Relaxed structures: In2Si2O7

In In2Si2O7, one Si atom in 6 was replaced by Li, Cu or Se. All runs used one cell of 33 atoms, in which the atoms and the lattice relaxed.

Li substituting for Si in In2Si2O7 (C2/m), 1 in 6, spin-polarized, relaxed in r2SCAN:
33
Lattice="-5.5319 0 -4.7095 -4.3351 -4.3471 4.7088 -4.3351 4.3471 4.7088" pbc="T T T"
Li -4.27 0 -2.821
O -5.919 0 -2
Si -7.57 0 -1.915
O -7.866 -1.376 -1.124
O -3.722 0 -1.118
O -7.866 1.376 -1.124
In -6.598 -2.69 -0.007
In -6.598 2.69 -0.007
O -8.562 -2.898 0.859
O -8.562 2.898 0.859
O -5.274 -1.351 1.061
O -5.274 1.351 1.061
O -9.438 0 1.325
O -2.703 0 1.325
Si -5.583 0 1.934
O -7.118 0 2.396
Si -8.69 0 2.78
O -11.338 0 3.342
O -4.736 0 3.337
O -5.715 -2.998 3.643
O -5.715 2.998 3.643
O -8.964 -1.346 3.689
O -8.964 1.346 3.689
In -4.377 -1.653 4.657
In -4.377 1.653 4.657
In -7.648 -2.648 4.792
In -7.648 2.648 4.792
O -6.313 -1.33 5.727
O -6.313 1.33 5.727
O -10.564 0 6.071
Si -6.609 0 6.642
O -8.177 0 7.033
Si -9.733 0 7.473

Li substituting for Si in In2Si2O7 (C2/m), 1 in 6, spin-polarized, relaxed in PBEsol:
33
Lattice="-5.4919 0 -4.7103 -4.3173 -4.372 4.7255 -4.3173 4.372 4.7255" pbc="T T T"
Li -4.103 0 -2.837
O -5.815 0 -2.182
Si -7.442 0 -1.907
O -7.778 -1.37 -1.093
O -3.781 0 -1.086
O -7.778 1.37 -1.093
In -6.544 -2.701 0.003
In -6.544 2.701 0.003
O -8.507 -2.873 0.879
O -8.507 2.873 0.879
O -5.249 -1.371 1.103
O -5.249 1.371 1.103
O -9.433 0 1.358
O -2.682 0 1.352
Si -5.558 0 1.955
O -7.099 0 2.42
Si -8.671 0 2.819
O -11.286 0 3.37
O -4.704 0 3.365
O -5.688 -3.009 3.666
O -8.932 -1.355 3.729
O -8.932 1.355 3.729
O -5.688 3.009 3.666
In -4.37 -1.651 4.672
In -4.37 1.651 4.672
In -7.622 -2.699 4.798
In -7.622 2.699 4.798
O -6.303 -1.347 5.736
O -6.303 1.347 5.736
O -10.574 0 6.114
Si -6.587 0 6.646
O -8.162 0 7.038
Si -9.712 0 7.515

Li substituting for Si in In2Si2O7 (C2/m), 1 in 6, spin-polarized, relaxed in HSE06:
33
Lattice="-5.5225 0 -4.718 -4.3361 -4.3392 4.7271 -4.3361 4.3392 4.7271" pbc="T T T"
Li -4.285 0 -2.812
O -5.941 0 -1.971
Si -7.605 0 -1.898
O -7.87 -1.376 -1.107
O -3.706 0 -1.112
O -7.87 1.376 -1.107
In -6.597 -2.695 -0.001
In -6.597 2.695 -0.001
O -8.563 -2.947 0.828
O -8.563 2.947 0.828
O -5.277 -1.346 1.056
O -5.277 1.346 1.056
O -9.423 0 1.334
O -2.718 0 1.34
Si -5.58 0 1.94
O -7.114 0 2.408
Si -8.686 0 2.797
O -11.3 0 3.347
O -4.733 0 3.345
O -5.71 -2.996 3.664
O -8.952 -1.345 3.71
O -8.952 1.345 3.71
O -5.71 2.996 3.664
In -4.371 -1.655 4.674
In -4.371 1.655 4.674
In -7.645 -2.636 4.822
In -7.645 2.636 4.822
O -6.309 -1.328 5.749
O -6.309 1.328 5.749
O -10.537 0 6.102
Si -6.597 0 6.667
O -8.16 0 7.077
Si -9.718 0 7.511

Cu substituting for Si in In2Si2O7 (C2/m), 1 in 6, spin-polarized, relaxed in r2SCAN:
33
Lattice="-5.5791 0 -4.6655 -4.3467 -4.3464 4.6339 -4.3467 4.3464 4.6339" pbc="T T T"
Cu -4.307 0 -2.826
O -6.128 0 -2.712
Si -7.57 0 -1.985
O -7.869 -1.334 -1.093
O -3.847 0 -1.102
O -7.869 1.334 -1.093
In -6.576 -2.651 -0.06
In -6.576 2.651 -0.06
O -8.495 -2.774 0.952
O -8.495 2.774 0.952
O -5.289 -1.369 1.054
O -5.289 1.369 1.054
O -9.515 0 1.316
O -2.949 0 1.359
Si -5.576 0 1.906
O -7.138 0 2.305
Si -8.687 0 2.716
O -11.48 0 3.318
O -4.807 0 3.347
O -5.688 -2.995 3.63
O -8.98 -1.333 3.63
O -8.98 1.333 3.63
O -5.688 2.995 3.63
In -4.369 -1.647 4.629
In -4.369 1.647 4.629
In -7.661 -2.665 4.688
In -7.661 2.665 4.688
O -6.34 -1.339 5.657
O -6.34 1.339 5.657
O -10.695 0 6.011
Si -6.658 0 6.543
O -8.25 0 6.852
Si -9.778 0 7.38

Cu substituting for Si in In2Si2O7 (C2/m), 1 in 6, spin-polarized, relaxed in PBEsol:
33
Lattice="-5.5672 0 -4.6874 -4.3312 -4.3531 4.6482 -4.3312 4.3531 4.6482" pbc="T T T"
O -6.131 0 -2.765
Cu -4.292 0 -2.839
Si -7.56 0 -1.995
O -7.849 -1.344 -1.102
O -3.842 0 -1.106
O -7.849 1.344 -1.102
In -6.558 -2.655 -0.059
In -6.558 2.655 -0.059
O -8.469 -2.773 0.951
O -8.469 2.773 0.951
O -5.265 -1.383 1.057
O -5.265 1.383 1.057
O -9.51 0 1.316
O -2.97 0 1.372
Si -5.542 0 1.907
O -7.114 0 2.296
Si -8.668 0 2.72
O -11.429 0 3.327
O -4.783 0 3.365
O -5.675 -2.992 3.639
O -8.954 -1.343 3.637
O -8.954 1.343 3.637
O -5.675 2.992 3.639
In -4.35 -1.652 4.645
In -4.35 1.652 4.645
In -7.634 -2.67 4.696
In -7.634 2.67 4.696
O -6.312 -1.351 5.674
O -6.312 1.351 5.674
O -10.666 0 6.023
Si -6.618 0 6.562
O -8.217 0 6.875
Si -9.75 0 7.403

Se substituting for Si in In2Si2O7 (C2/m), 1 in 6, relaxed in r2SCAN:
33
Lattice="-5.6131 -0.036 -4.5261 -4.5352 -4.388 4.6549 -4.4352 4.2296 4.6021" pbc="T T T"
Se -4.86 0.199 -2.7
Si -7.822 -0.271 -1.655
O -6.309 -0.889 -1.507
O -3.804 0.031 -1.342
O -8.523 -1.59 -1.021
O -8.012 1.161 -0.834
In -6.658 -2.582 -0.09
In -6.667 2.629 0.002
O -5.355 1.271 0.986
O -8.781 3.01 1.019
O -8.584 -2.913 1.086
O -5.258 -1.42 1.102
O -2.706 -0.005 1.319
O -9.716 -0.07 1.395
Si -5.709 -0.058 1.879
O -7.295 -0.187 2.143
Si -8.801 -0.147 2.737
O -5.021 0.048 3.335
O -11.613 -0.109 3.391
O -9.151 -1.491 3.613
O -5.808 2.923 3.587
O -5.909 -3.041 3.657
O -9.009 1.164 3.664
In -4.624 -1.673 4.622
In -4.501 1.617 4.637
In -7.796 2.575 4.636
In -7.861 -2.749 4.731
O -6.526 1.243 5.634
O -6.545 -1.42 5.685
O -10.724 -0.114 5.907
Si -6.864 -0.06 6.546
O -8.404 -0.143 7.023
Si -9.992 -0.127 7.349

Se substituting for Si in In2Si2O7 (C2/m), 1 in 6, relaxed in PBEsol:
33
Lattice="-5.599 -0.0344 -4.5456 -4.5162 -4.3922 4.6671 -4.4204 4.2391 4.6157" pbc="T T T"
Se -4.866 0.19 -2.7
Si -7.808 -0.257 -1.669
O -6.273 -0.856 -1.521
O -3.775 0.03 -1.35
O -8.474 -1.607 -1.039
O -7.997 1.178 -0.841
In -6.647 -2.584 -0.089
In -6.653 2.639 0.005
O -5.334 1.286 0.988
O -8.757 3.002 1.025
O -8.559 -2.902 1.087
O -5.246 -1.424 1.098
O -2.7 0 1.314
O -9.693 -0.067 1.387
Si -5.681 -0.053 1.884
O -7.269 -0.173 2.173
Si -8.789 -0.141 2.748
O -4.96 0.04 3.335
O -11.561 -0.106 3.393
O -9.135 -1.498 3.62
O -5.798 2.919 3.593
O -5.89 -3.037 3.665
O -9.003 1.181 3.675
In -4.591 -1.685 4.638
In -4.484 1.621 4.644
In -7.773 2.583 4.645
In -7.834 -2.747 4.734
O -6.497 1.255 5.641
O -6.513 -1.428 5.696
O -10.701 -0.106 5.917
Si -6.828 -0.059 6.558
O -8.373 -0.142 7.04
Si -9.967 -0.124 7.367

Se substituting for Si in In2Si2O7 (C2/m), 1 in 6, relaxed in HSE06:
33
Lattice="-5.6022 -0.0317 -4.5177 -4.537 -4.3855 4.6636 -4.4437 4.2339 4.6106" pbc="T T T"
Se -4.846 0.195 -2.697
Si -7.812 -0.262 -1.636
O -6.309 -0.889 -1.498
O -3.801 0.031 -1.342
O -8.515 -1.57 -0.986
O -7.997 1.172 -0.82
In -6.656 -2.576 -0.089
In -6.657 2.639 0.011
O -5.353 1.278 0.989
O -8.79 3.022 1.035
O -8.589 -2.928 1.092
O -5.269 -1.409 1.103
O -2.72 -0.005 1.331
O -9.712 -0.061 1.413
Si -5.709 -0.048 1.884
O -7.293 -0.166 2.16
Si -8.797 -0.136 2.756
O -5.02 0.054 3.338
O -11.61 -0.103 3.408
O -9.138 -1.481 3.63
O -5.807 2.929 3.609
O -5.899 -3.047 3.678
O -9.009 1.172 3.684
In -4.628 -1.664 4.629
In -4.508 1.616 4.645
In -7.858 -2.751 4.741
In -7.805 2.582 4.658
O -6.541 1.245 5.645
O -6.553 -1.413 5.687
O -10.727 -0.111 5.931
Si -6.873 -0.06 6.554
O -8.41 -0.142 7.037
Si -9.995 -0.125 7.372
